Cubic SrPt4In from first principles

The starting structure is a calculated one from the Alexandria database (agm003204472).

How was it computed?
We optimised the atoms and lattice with plane-wave r2SCAN in our DFT code, keeping the symmetry. For comparison we relaxed it with PBEsol (our DFT code).

Computing times, on virtual CPUs of a shared Intel Xeon server
Method | k-points | One run
r2SCAN (our DFT code) | 8×8×8 | 66 s on 1 CPU
PBEsol (our DFT code) | 8×8×8 | 35 s on 1 CPU
rSCAN (VASP) | 8×8×8 | not given
r2SCAN-L (VASP) | 8×8×8 | not given
HSE06 (our DFT code) | 7×7×7 | 83 s on 6 CPUs
HISS+SOC (our DFT code) | 7×7×7 | 4.5 min on 16 CPUs
One run is the wall time to compute the 6-atom cell from scratch, at fixed geometry with those k-points, plus any analysis of its bands, orbitals and charges, which differs between methods.

The plasma energy is the unscreened one, from the bands' slopes on the Fermi surface, which was sampled on a fine grid of its own, and not on the k-mesh. It is not the plasmon's energy, which is shifted by transitions between bands. Among metals that have been measured, Drude fits to optical data mostly come within 10% of such values for simple and noble metals. They are up to about 40% lower for transition metals and their compounds, and lower still for strongly correlated ones. Spin-orbit coupling can matter with Pt: in tests on metals with 5d elements, it lowered the plasma energy by 5% typically and 17% at most. The resistivity is only the part that phonons cause in a perfect, ordered crystal, by the Boltzmann equation with harmonic phonons and no thermal expansion. In tests, half of 74 compounds measured 1.1 to 2 times r2SCAN's value, or 1.2 to 2.1 times PBEsol's, in part from their defects. A quarter measured more, carbides often several times as much, and a few about a third less than was computed. Spin-orbit coupling is left out, and can matter with Pt: in tests with Ta, W, Re, Ir and Pt, leaving it out put the resistivity 4 to 36% low.

Where are the atoms?
Cubic, F-43m (No. 216), with a = 7.685 Å
Sr 4a (0, 0, 0)
In 4c (1/4, 1/4, 1/4)
Pt 16e (0.124, 0.124, 0.624)

What does the calculation predict?
Formation energy (eV/atom): r2SCAN gives −0.692, PBEsol gives −0.609
Volume per atom (Å³): r2SCAN gives 18.91, PBEsol gives 18.50
Resistivity from phonons at 300 K (mean over directions), in μΩ cm: r2SCAN gives 30.1, PBEsol gives 29.7
Drude plasma energy (mean over directions), in eV: r2SCAN gives 3.82, PBEsol gives 3.69

It has no band gap in r2SCAN, and the states at the Fermi level are mainly Pt d. It has none in HSE06 or HISS+SOC either.

What is known of its stability?
At 0 K, r2SCAN finds no imaginary vibration in a supercell of 48 atoms.